Relaxed structures: RuO2

In RuO2, one O atom in 16 was replaced by N or F. All runs used one cell of 24 atoms, in which the atoms and the lattice relaxed.

N substituting for O in RuO2 (P42/mnm), 1 in 16, relaxed in r2SCAN (VASP):
{"group": "Imm2", "cell": {"a": 6.384, "b": 12.289, "c": 6.401}, "sites": [["N", "2a", 0, 0, 0.7069], ["O", "2a", 0, 0, 0.2931], ["O", "2b", 0, 0.5, 0.3075], ["O", "2b", 0, 0.5, 0.697], ["O", "4d", 0, 0.2472, 0.6937], ["O", "4d", 0, 0.2505, 0.308], ["O", "8e", 0.1931, 0.3759, 0.9995], ["O", "8e", 0.1981, 0.1267, 0.001], ["Ru", "2a", 0, 0, 0.985], ["Ru", "2b", 0, 0.5, 0.002], ["Ru", "4d", 0, 0.1156, 0.4989], ["Ru", "4d", 0, 0.2493, 0.0004], ["Ru", "4d", 0, 0.3735, 0.5024]]}

F substituting for O in RuO2 (P42/mnm), 1 in 16, relaxed in r2SCAN (VASP):
{"group": "Imm2", "cell": {"a": 6.329, "b": 12.498, "c": 6.391}, "sites": [["F", "2a", 0, 0, 0.2996], ["O", "2a", 0, 0, 0.6861], ["O", "2b", 0, 0.5, 0.3083], ["O", "2b", 0, 0.5, 0.6977], ["O", "4d", 0, 0.2511, 0.6976], ["O", "4d", 0, 0.2519, 0.3073], ["O", "8e", 0.1938, 0.1238, 0.997], ["O", "8e", 0.1949, 0.3749, 0.0021], ["Ru", "2a", 0, 0, 0.9759], ["Ru", "2b", 0, 0.5, 0.002], ["Ru", "4d", 0, 0.1304, 0.5071], ["Ru", "4d", 0, 0.2496, 0.0021], ["Ru", "4d", 0, 0.3761, 0.5028]]}
